Relaxed structures: In5Al2As5Sb2

The amount of Si in In5Al2As5Sb2 was varied, by putting it in place of one Al atom (next to 1 As and 3 Sb) in cells of 42 and 28 atoms. In each cell the atoms and the lattice relaxed.

Si substituting for Al (next to 1 As and 3 Sb) in In5Al2As5Sb2 (R3m), 16.7% Si, relaxed in r2SCAN (VASP):
42
Lattice="6.5117 -3.7595 0.0019 -6.5134 -3.7624 -0.001 2.165 -1.25 -24.6533" pbc="T T T"
In -0.001 -5.008 -21.835
In 4.335 -5.018 -21.834
In 2.158 -1.246 -21.835
As -2.179 -3.771 -20.958
As 2.175 -3.75 -20.957
As 6.494 -3.749 -20.954
In -2.175 -3.755 -18.325
In 2.163 -3.761 -18.324
In 6.51 -3.759 -18.321
As 2.166 -6.266 -17.473
As -0.004 -2.505 -17.474
As 4.335 -2.503 -17.392
Al 2.167 -6.266 -15.047
Al -0.004 -2.506 -15.048
Si 4.337 -2.504 -14.995
Sb -0.023 -5.022 -14.114
Sb 4.336 -4.991 -14.113
Sb 2.184 -1.261 -14.113
In -0.017 -5.024 -11.25
In 4.341 -4.995 -11.249
In 2.188 -1.263 -11.25
As 2.159 -3.767 -10.402
As 6.523 -3.766 -10.402
As -2.172 -3.749 -10.403
Al -2.172 -3.758 -7.931
Al 2.166 -3.762 -7.93
Al 6.514 -3.761 -7.93
As 2.168 -6.267 -7.285
As -0.001 -2.507 -7.286
As 4.34 -2.506 -7.295
In 2.168 -6.268 -4.619
In -0.001 -2.505 -4.62
In 4.338 -2.505 -4.625
As -0.004 -5.013 -3.757
As 4.338 -5.012 -3.756
As 2.169 -1.252 -3.751
In -0.002 -5.015 -1.13
In 4.34 -5.013 -1.129
In 2.171 -1.253 -1.12
Sb -2.169 -3.759 0.001
Sb 2.169 -3.764 0.002
Sb 6.508 -3.758 0.004

Si substituting for Al (next to 1 As and 3 Sb) in In5Al2As5Sb2 (R3m), 16.7% Si, relaxed in PBEsol (VASP):
42
Lattice="6.4921 -3.7482 0.0036 -6.4956 -3.7543 -0.0018 2.1538 -1.2435 -24.5587" pbc="T T T"
In -0.002 -4.993 -21.754
In 4.319 -5.004 -21.752
In 2.148 -1.24 -21.755
As -2.177 -3.761 -20.886
As 2.166 -3.737 -20.885
As 6.47 -3.735 -20.88
In -2.172 -3.745 -18.261
In 2.154 -3.749 -18.259
In 6.485 -3.744 -18.253
As 2.155 -6.247 -17.417
As -0.008 -2.497 -17.419
As 4.317 -2.492 -17.334
Al 2.156 -6.247 -14.988
Al -0.008 -2.498 -14.99
Si 4.319 -2.494 -14.938
Sb -0.036 -5.011 -14.05
Sb 2.18 -1.259 -14.05
Sb 4.318 -4.966 -14.049
In -0.02 -5.012 -11.202
In 4.327 -4.979 -11.2
In 2.184 -1.261 -11.201
As 2.15 -3.757 -10.361
As 6.504 -3.755 -10.36
As -2.167 -3.737 -10.362
Al 2.158 -3.751 -7.886
Al -2.168 -3.747 -7.887
Al 6.494 -3.749 -7.885
As 2.159 -6.25 -7.256
As -0.004 -2.499 -7.257
As 4.326 -2.497 -7.267
In 2.159 -6.25 -4.598
In -0.003 -2.499 -4.599
In 4.322 -2.495 -4.605
As -0.008 -5 -3.744
As 4.322 -4.996 -3.742
As 2.159 -1.247 -3.736
In -0.003 -5.001 -1.125
In 4.326 -4.999 -1.124
In 2.164 -1.249 -1.114
Sb 2.161 -3.753 0.003
Sb -2.165 -3.749 0.001
Sb 6.487 -3.745 0.004

Si substituting for Al (next to 1 As and 3 Sb) in In5Al2As5Sb2 (R3m), 25% Si, spin-polarized, relaxed in r2SCAN (VASP):
28
Lattice="-4.3495 0 0 2.1748 -3.7668 0 2.1748 -1.2556 49.0674" pbc="T T T"
In 2.175 -3.767 2.774
As 0 -2.511 3.64
In 0 -2.511 6.285
As -2.175 -1.256 7.154
Al -2.175 -1.256 9.607
Sb 2.175 -3.767 10.499
In 2.175 -3.767 13.331
As 0 -2.511 14.207
Al 0 -2.511 16.654
As -2.175 -1.256 17.333
In -2.175 -1.256 19.99
As 2.175 -3.767 20.867
In 2.175 -3.767 23.491
Sb 0 -2.511 24.614
In 0 -2.511 27.426
As -2.175 -1.256 28.306
In -2.175 -1.256 30.937
As 2.175 -3.767 31.79
Si 2.175 -3.767 34.156
Sb 0 -2.511 34.902
In 0 -2.511 37.771
As -2.175 -1.256 38.613
Al -2.175 -1.256 41.081
As 2.175 -3.767 41.729
In 2.175 -3.767 44.406
As 0 -2.511 45.264
In 0 -2.511 47.902
Sb -2.175 -1.256 49.014

Si substituting for Al (next to 1 As and 3 Sb) in In5Al2As5Sb2 (R3m), 25% Si, spin-polarized, relaxed in PBEsol (VASP):
28
Lattice="-4.3401 0 0 2.1701 -3.7587 0 2.1701 -1.2529 48.8193" pbc="T T T"
In 2.17 -3.759 2.763
As 0 -2.506 3.618
In 0 -2.506 6.258
As -2.17 -1.253 7.113
Al -2.17 -1.253 9.569
Sb 2.17 -3.759 10.454
In 2.17 -3.759 13.272
As 0 -2.506 14.132
Al 0 -2.506 16.584
As -2.17 -1.253 17.244
In -2.17 -1.253 19.895
As 2.17 -3.759 20.761
In 2.17 -3.759 23.378
Sb 0 -2.506 24.49
In 0 -2.506 27.29
As -2.17 -1.253 28.153
In -2.17 -1.253 30.78
As 2.17 -3.759 31.617
Si 2.17 -3.759 33.985
Sb 0 -2.506 34.731
In 0 -2.506 37.586
As -2.17 -1.253 38.415
Al -2.17 -1.253 40.889
As 2.17 -3.759 41.506
In 2.17 -3.759 44.169
As 0 -2.506 45.023
In 0 -2.506 47.646
Sb -2.17 -1.253 48.767
